Relaxed structures: HfRhCoGa

Films of HfRhCoGa with (110) faces were cut to different thicknesses. Each has the bulk's composition, and bare surfaces. The in-plane lattice was held at the bulk's, and all atoms relaxed.

The (110) surface of HfRhCoGa (F-43m), 4.3 Å film, spin-polarized, relaxed in PBEsol (VASP):
8
Lattice="6.1009 0 0 0 4.314 0 0 0 15.157" pbc="T T F"
Hf 3.06 2.157 6.465
Ga 6.057 2.157 6.461
Rh 1.385 0 6.593
Co 4.751 0 6.726
Co 1.7 2.157 8.431
Rh 4.435 2.157 8.564
Hf 0.009 0 8.692
Ga 3.006 0 8.696

The (110) surface of HfRhCoGa (F-43m), 6.5 Å film, spin-polarized, relaxed in PBEsol (VASP):
12
Lattice="6.1009 0 0 0 4.314 0 0 0 17.3141" pbc="T T F"
Ga 6.054 2.157 6.4
Hf 3.062 2.157 6.47
Rh 1.463 0 6.591
Co 4.652 0 6.68
Hf 0.013 0 8.657
Ga 3.044 0 8.657
Co 1.623 2.157 8.657
Rh 4.515 2.157 8.657
Co 4.652 0 10.634
Rh 1.463 0 10.723
Hf 3.062 2.157 10.844
Ga 6.054 2.157 10.914

The (110) surface of HfRhCoGa (F-43m), 8.6 Å film, spin-polarized, relaxed in PBEsol (VASP):
16
Lattice="6.1009 0 0 0 4.314 0 0 0 19.4711" pbc="T T F"
Ga 6.052 2.157 6.381
Hf 3.056 2.157 6.488
Rh 1.431 0 6.593
Co 4.667 0 6.7
Ga 3.044 0 8.605
Co 1.565 2.157 8.611
Rh 4.574 2.157 8.647
Hf 0.014 0 8.689
Rh 1.524 0 10.824
Hf 3.064 2.157 10.782
Co 4.616 0 10.86
Ga 6.095 2.157 10.866
Co 1.617 2.157 12.771
Rh 4.481 2.157 12.878
Hf 0.006 0 12.984
Ga 3.001 0 13.09
